Relaxed structures: FeRh

In FeRh, one Rh atom in 16 was replaced by Ag, Ir or Au. All runs used one cell of 32 atoms, in which the atoms and the lattice relaxed.

Ag substituting for Rh in FeRh (Pm-3m), 1 in 16, spin-polarized, relaxed in PBEsol (VASP):
{"group": "Fm-3m", "cell": {"a": 11.874}, "sites": [["Ag", "4b", 0, 0, 0.5], ["Fe", "32f", 0.1244, 0.1244, 0.1244], ["Fe", "32f", 0.127, 0.127, 0.373], ["Rh", "4a", 0, 0, 0], ["Rh", "8c", 0.25, 0.25, 0.25], ["Rh", "24d", 0, 0.25, 0.25], ["Rh", "24e", 0, 0, 0.2509]]}

Ir substituting for Rh in FeRh (Pm-3m), 1 in 16, spin-polarized, relaxed in PBEsol (VASP):
{"group": "Fm-3m", "cell": {"a": 11.859}, "sites": [["Fe", "32f", 0.1249, 0.1249, 0.3751], ["Fe", "32f", 0.1252, 0.1252, 0.1252], ["Ir", "4b", 0, 0, 0.5], ["Rh", "4a", 0, 0, 0], ["Rh", "8c", 0.25, 0.25, 0.25], ["Rh", "24d", 0, 0.25, 0.25], ["Rh", "24e", 0, 0, 0.2492]]}

Au substituting for Rh in FeRh (Pm-3m), 1 in 16, spin-polarized, relaxed in PBEsol (VASP):
{"group": "Fm-3m", "cell": {"a": 11.879}, "sites": [["Au", "4b", 0, 0, 0.5], ["Fe", "32f", 0.1245, 0.1245, 0.1245], ["Fe", "32f", 0.1273, 0.1273, 0.3727], ["Rh", "4a", 0, 0, 0], ["Rh", "8c", 0.25, 0.25, 0.25], ["Rh", "24d", 0, 0.25, 0.25], ["Rh", "24e", 0, 0, 0.2507]]}
